Relaxed structures: TaMo8

Films of TaMo8 were cut with (100) or (110) faces. Each has the bulk's composition, and bare surfaces. The in-plane lattice was held at the bulk's, and all atoms relaxed.

The (100) surface of TaMo8 (I4/mmm), 9.4 Å film, relaxed in r2SCAN:
18
Lattice="3.1674 0 0 0 9.4953 0 0 0 20.9084" pbc="T T F"
Mo 0 0 6.62
Mo 0 2.869 6.634
Mo 0 6.627 6.634
Ta 1.584 4.748 7.957
Mo 1.584 1.554 8.101
Mo 1.584 7.941 8.101
Mo 0 0 9.75
Mo 0 3.157 9.679
Mo 0 6.339 9.679
Mo 1.584 1.591 11.229
Mo 1.584 4.748 11.158
Mo 1.584 7.904 11.229
Mo 0 3.193 12.807
Mo 0 6.302 12.807
Ta 0 0 12.952
Mo 1.584 1.879 14.274
Mo 1.584 4.748 14.288
Mo 1.584 7.616 14.274

The (100) surface of TaMo8 (I4/mmm), 9.4 Å film, relaxed in PBEsol:
18
Lattice="3.1457 0 0 0 9.433 0 0 0 20.9084" pbc="T T F"
Mo 0 0 6.655
Mo 0 2.872 6.659
Mo 0 6.561 6.659
Ta 1.573 4.717 7.98
Mo 1.573 1.545 8.119
Mo 1.573 7.888 8.119
Mo 0 0 9.745
Mo 0 3.137 9.678
Mo 0 6.296 9.678
Mo 1.573 1.58 11.23
Mo 1.573 4.717 11.164
Mo 1.573 7.853 11.23
Mo 0 3.172 12.79
Mo 0 6.261 12.79
Ta 0 0 12.929
Mo 1.573 1.845 14.249
Mo 1.573 7.588 14.249
Mo 1.573 4.717 14.253

The (100) surface of TaMo8 (I4/mmm), 9.4 Å film, relaxed in r2SCAN+SOC:
18
Lattice="3.1684 0 0 0 9.4955 0 0 0 20.9084" pbc="T T F"
Mo 0 0 6.623
Mo 0 2.873 6.634
Mo 0 6.623 6.634
Ta 1.584 4.748 7.959
Mo 1.584 1.555 8.101
Mo 1.584 7.94 8.101
Mo 0 0 9.749
Mo 0 3.157 9.679
Mo 0 6.339 9.679
Mo 1.584 1.591 11.23
Mo 1.584 4.748 11.16
Mo 1.584 7.905 11.23
Mo 0 3.192 12.808
Mo 0 6.303 12.808
Ta 0 0 12.95
Mo 1.584 1.875 14.274
Mo 1.584 4.748 14.285
Mo 1.584 7.621 14.274

The (110) surface of TaMo8 (I4/mmm), 13.3 Å film, relaxed in r2SCAN+SOC:
18
Lattice="3.1684 0 0 -1.5842 6.7143 0 0 0 24.1842" pbc="T T F"
Mo 0 0 6.541
Mo 1.584 2.23 6.589
Mo 0 4.485 6.589
Ta 1.584 0 8.733
Mo 0 2.265 8.72
Mo 1.584 4.45 8.72
Mo 0 0 11
Mo 1.584 2.247 10.978
Mo 0 4.467 10.978
Mo 1.584 0 13.184
Mo 0 2.247 13.206
Mo 1.584 4.467 13.206
Ta 0 0 15.452
Mo 1.584 2.265 15.464
Mo 0 4.45 15.464
Mo 1.584 0 17.643
Mo 0 2.23 17.595
Mo 1.584 4.485 17.595
